Cubic Co3TiC from first principles

Co3TiC was derived from Fe3AlC (Pm-3m) by replacing Fe by Co, then replacing Al by Ti.

The geometry is from PBEsol (VASP, 520 eV cutoff) under symmetry constraints. Values from the machine-learned potential PET-OMat-S and PBE (GPAW) follow a separate relaxation.

Computing times, on virtual CPUs of a shared server
Method | k-points | One run
PBEsol (VASP) | 11×11×11 | not given
PBE (GPAW) | 11×11×11 | 1.7 min on 4 CPUs
PET-OMat-S | n/a | under 1 s on 1 CPU
One run is the wall time to compute the 5-atom cell from scratch, at fixed geometry with those k-points, plus any analysis of its bands, orbitals and charges, which differs between methods.

The density of states is a broadened average over interpolated bands, and can be 20% or more from the value at the Fermi level itself. The formation energy's elemental references include diamond-cubic C. The spins were started parallel, and another order may lie lower.

The crystal is cubic (Pm-3m). Its primitive cell in extended XYZ format, in Å:
5
Lattice="0 -3.7125 0 2.6251 0 -2.6251 2.6251 0 2.6251" pbc="T T T"
C 2.625 -1.856 0
Ti 0 0 0
Co 2.625 0 0
Co 1.313 -1.856 -1.313
Co 1.313 -1.856 1.313

Formation energy (eV/atom): PBEsol gives −0.238, PET-OMat-S gives −0.192
Spin moment per atom (μB): PBEsol gives 0.12, PBE gives 0.00
Volume per atom (Å³): PBEsol gives 10.23, PET-OMat-S gives 10.58
Bulk modulus (GPa): PET-OMat-S gives 219
Density of states at E_F (states/eV per atom): PBEsol gives 1.05, PBE gives 1.18
Highest phonon at Γ (cm⁻¹): PBEsol gives 690, PET-OMat-S gives 617

It has no band gap in PBEsol, and the states at the Fermi level are mainly Co d.

At 0 K, PBEsol finds no imaginary vibration at the zone centre.